Relaxed structures: FeIr2Al4

The Fe and Ir atoms of FeIr2Al4 were arranged in different patterns on the sites that they share. All patterns used one cell of 14 atoms with 6 of these sites, and the atoms and the lattice relaxed.

FeIr2Al4 (I4/mmm), relaxed in BEEF-vdW (VASP):
{"group": "I4/mmm", "cell": {"a": 5.891, "c": 5.923}, "sites": [["Al", "8f", 0.25, 0.25, 0.25], ["Fe", "2a", 0, 0, 0], ["Ir", "4c", 0, 0.5, 0]]}

FeIr2Al4 (P4/mmm), relaxed in PBEsol (VASP):
{"group": "P4/mmm", "cell": {"a": 5.83, "c": 5.845}, "sites": [["Al", "8r", 0.2464, 0.2464, 0.2372], ["Fe", "2f", 0, 0.5, 0], ["Ir", "1b", 0, 0, 0.5], ["Ir", "1c", 0.5, 0.5, 0], ["Ir", "2e", 0, 0.5, 0.5]]}

FeIr2Al4 (P4/mmm), relaxed in BEEF-vdW (VASP):
{"group": "P4/mmm", "cell": {"a": 5.887, "c": 5.899}, "sites": [["Al", "8r", 0.2456, 0.2456, 0.236], ["Fe", "2f", 0, 0.5, 0], ["Ir", "1b", 0, 0, 0.5], ["Ir", "1c", 0.5, 0.5, 0], ["Ir", "2e", 0, 0.5, 0.5]]}

FeIr2Al4 (P42/mmc), relaxed in PBEsol (VASP):
{"group": "P4_2/mmc", "cell": {"a": 5.842, "c": 5.82}, "sites": [["Al", "8n", 0.24, 0.24, 0.25], ["Fe", "2a", 0, 0, 0], ["Ir", "2b", 0.5, 0.5, 0], ["Ir", "2d", 0, 0.5, 0.5]]}

FeIr2Al4 (P42/mmc), relaxed in BEEF-vdW (VASP):
{"group": "P4_2/mmc", "cell": {"a": 5.901, "c": 5.873}, "sites": [["Al", "8n", 0.2397, 0.2397, 0.25], ["Fe", "2a", 0, 0, 0], ["Ir", "2b", 0.5, 0.5, 0], ["Ir", "2d", 0, 0.5, 0.5]]}
